Computed properties of V3SnO8 (P2)

The starting structure is a calculated one from the Alexandria database (agm002176044).

How was it computed?
The geometry is from r2SCAN (VASP, 520 eV cutoff) under symmetry constraints. Single-point runs followed with PBEsol+SOC (VASP). Values from PBEsol (VASP) and the machine-learned potential MACE-MPA-0 follow a separate relaxation.

Computing times, on virtual CPUs of a shared Intel Xeon server
Method | k-points | One run
r2SCAN (VASP) | 8×6×7 | not given
r2SCAN (GPAW) | 8×6×7 | 22 min on 8 CPUs
PBEsol (VASP) | 8×6×7 | not given
PBEsol+SOC (VASP) | 8×6×7 | not given
rSCAN (VASP) | 8×6×7 | not given
MGGAC (VASP) | 8×6×7 | not given
HSE06 (VASP) | 4×4×4 | not given
MACE-MPA-0 | n/a | under 1 s on 1 CPU
One run is the wall time to compute the 12-atom cell from scratch, at fixed geometry with those k-points, plus any analysis of its bands, orbitals and charges, which differs between methods.

r2SCAN often misses the gap of magnetic compounds like this one. The density of states is a broadened average over interpolated bands, and can be 20% or more from the value at the Fermi level itself. The spins were started parallel, and another order may lie lower.

Where are the atoms?
The crystal is monoclinic, P2 (No. 3), with a = 4.540 Å, b = 5.509 Å, c = 4.938 Å, β = 90.6°. Its sites are O 2e (0.769, 0.294, 0.170), 2e (0.234, 0.046, 0.354), 2e (0.266, 0.537, 0.329), 2e (0.713, 0.770, 0.180); V 1b (0, 0.344, 1/2), 1c (1/2, 0.498, 0), 1d (1/2, 0.827, 1/2); Sn 1a (0, 0.999, 0).

What does the calculation predict?
Method | Formation energy (eV/atom) | Spin moment per atom (μB) | Volume per atom (Å³) | Density of states within 0.4 eV of E_F (states/eV per atom)
r2SCAN | −2.437 | 0.25 | 10.29 | 0.27
PBEsol | −2.245 | 0.25 | 10.19 | 0.44
PBEsol+SOC | n/a | 0.25 | n/a | 0.44
MACE-MPA-0 | n/a | n/a | 10.82 | n/a

It has no band gap in r2SCAN, and the states at the Fermi level are mainly V d. PBEsol+DMFT in the program w2dynamics has no result, as it moved more charge than its fixed density allows.

What is known of its stability?
At 0 K, MACE-MPA-0 finds it unstable, with imaginary vibration at the zone centre (down to 142i cm⁻¹).